Relaxed structures: CrFe2Ni5

In CrFe2Ni5, every Cr atom was replaced by V, Nb, Mo or W. Each began in the structure of CrFe2Ni5, and the atoms and the lattice relaxed within its symmetry.

VFe2Ni5 (I4/mmm), spin-polarized, relaxed in r2SCAN (doubtful):
{"group": "I4/mmm", "cell": {"a": 4.977, "c": 7.217}, "sites": [["Fe", "4c", 0, 0.5, 0], ["Ni", "2b", 0, 0, 0.5], ["Ni", "8f", 0.25, 0.25, 0.25], ["V", "2a", 0, 0, 0]]}

NbFe2Ni5 (I4/mmm), spin-polarized, relaxed in r2SCAN:
{"group": "I4/mmm", "cell": {"a": 5.067, "c": 7.285}, "sites": [["Fe", "4c", 0, 0.5, 0], ["Nb", "2a", 0, 0, 0], ["Ni", "2b", 0, 0, 0.5], ["Ni", "8f", 0.25, 0.25, 0.25]]}

MoFe2Ni5 (I4/mmm), spin-polarized, relaxed in r2SCAN (doubtful):
{"group": "I4/mmm", "cell": {"a": 5.036, "c": 7.221}, "sites": [["Fe", "4c", 0, 0.5, 0], ["Mo", "2a", 0, 0, 0], ["Ni", "2b", 0, 0, 0.5], ["Ni", "8f", 0.25, 0.25, 0.25]]}

WFe2Ni5 (I4/mmm), spin-polarized, relaxed in r2SCAN:
{"group": "I4/mmm", "cell": {"a": 5.036, "c": 7.216}, "sites": [["Fe", "4c", 0, 0.5, 0], ["Ni", "2b", 0, 0, 0.5], ["Ni", "8f", 0.25, 0.25, 0.25], ["W", "2a", 0, 0, 0]]}

NbFe2Ni5 (I4/mmm), held on the lattice of CrFe2Ni5, spin-polarized, relaxed in PBEsol:
{"group": "I4/mmm", "cell": {"a": 4.925, "c": 7.087}, "sites": [["Fe", "4c", 0, 0.5, 0], ["Nb", "2a", 0, 0, 0], ["Ni", "2b", 0, 0, 0.5], ["Ni", "8f", 0.25, 0.25, 0.25]]}

NbFe2Ni5 (I4/mmm), held on the lattice of CrFe2Ni5, spin-polarized, relaxed in r2SCAN (doubtful: it relaxed to a cell whose proportions differ from the given one's by over 8%):
{"group": "I4/mmm", "cell": {"a": 5.198, "c": 6.763}, "sites": [["Fe", "4c", 0, 0.5, 0], ["Nb", "2a", 0, 0, 0], ["Ni", "2b", 0, 0, 0.5], ["Ni", "8f", 0.25, 0.25, 0.25]]}
